Magnetic moments of Mg9TmCo2 (P6/mmm)

The starting structure is that of CaCo2Al9 (P6/mmm), with Ca replaced by Tm, and Al replaced by Mg.

Method
VASP relaxed the atoms and the lattice in PBE, with PBE PAW potentials (Mg, Co, Tm_3), a 520 eV cutoff, Gaussian smearing of 0.1 eV and 4×3×3 k-points along the computed cell's own vectors. The spins are collinear and spin–orbit coupling is left out, so no moment has an orbital part. An atom's moment is the part within a sphere round it, so the atoms' moments needn't add up to the cell's. In a test, such moments on V to Ni lay typically 0.2 to 0.4 μB from measured ordered moments. In a test, a search of spin orders like the one below ended with antiparallel spins for three in four known antiferromagnets, and with parallel ones for seven in eight ferromagnets.

Computing times, on virtual CPUs of a shared Intel Xeon server
Method | k-points | Work | Runs | Total CPU time
PBE (VASP) | 4×3×3 | 1 cell of 24 atoms, relaxed | 15 | 6.8 h
A total includes any relaxation, mostly from another method's geometry, and further runs for band edges, spin states, other properties or references, whose cells and meshes can differ.

A machine-learned potential finds that the relaxed structure, once disturbed, distorts and gains about 36 meV per atom or more. The atoms moved far, or the cell changed much in shape, as it relaxed. So its bonds may not be those of the starting structure. The 4f electrons of Tm are frozen in the core, as in Tm³⁺, so no computed moment includes theirs. By Hund's rules the free ion has 7 μB, from spin and orbit together, and a crystal's field can lower that. The PBE formation energy is against the pure elements, each relaxed by the same method, and has no fitted corrections. In a test on known compounds, such values lay typically 0.05 eV per atom from measured enthalpies, and over 0.18 in one case of ten.

Structure
The crystal is hexagonal (P6/mmm). Its 24-atom cell in extended XYZ format, in Å:
24
Lattice="0 0 6.4928 9.3318 0 0 -4.6659 8.0816 0" pbc="T T T"
Mg 4.666 0 0
Mg 2.333 4.041 0
Mg -2.333 4.041 0
Mg 0 3.132 1.623
Mg 6.619 1.566 1.623
Mg 2.712 1.566 1.623
Mg 1.954 6.516 1.623
Mg -1.954 6.516 1.623
Mg 4.666 4.95 1.623
Mg 4.666 0 3.246
Mg 2.333 4.041 3.246
Mg -2.333 4.041 3.246
Mg 0 3.132 4.87
Mg 6.619 1.566 4.87
Mg 2.712 1.566 4.87
Mg 1.954 6.516 4.87
Mg -1.954 6.516 4.87
Mg 4.666 4.95 4.87
Co 0 5.388 0
Co 4.666 2.694 0
Co 0 5.388 3.246
Co 4.666 2.694 3.246
Tm 0 0 0
Tm 0 0 3.246

Spin moments in μB, without the 4f electrons of Tm, in the same order of atoms:
PBE: 0.00 0.00 0.00 0.00 0.00 0.00 0.00 0.00 0.00 0.00 0.00 0.00 0.00 0.00 0.00 0.00 0.00 0.00 0.82 −0.82 −0.82 0.82 0.00 0.00

Results
Net spin moment of the 24-atom cell, without the 4f electrons of Tm: PBE gives 0.00 μB
Formation energy: PBE gives 0.088 eV/atom
Volume: PBE gives 20.40 Å³ per atom

In PBE the state given has antiparallel spins that cancel, and no gap or one of under 0.1 eV. Its spins started with sizes of 2.5 μB on Co. The cell was doubled to hold this order. The crystal was first relaxed from a start with parallel spins, and two other patterns of signs were then tried at that geometry. The lower lay 9 meV per atom of Co below the first state, so it was relaxed in its turn and is the one given. The first had no atom with a moment of 0.1 μB or more, with a net moment of 0.01 μB for this cell. So small a difference leaves the true order open. The relaxation kept the symmetry of the atoms and their starting spins. Any distortions of under 0.02 Å were then averaged out.

As the formation energy is positive, the crystal is unstable against its elements in this method.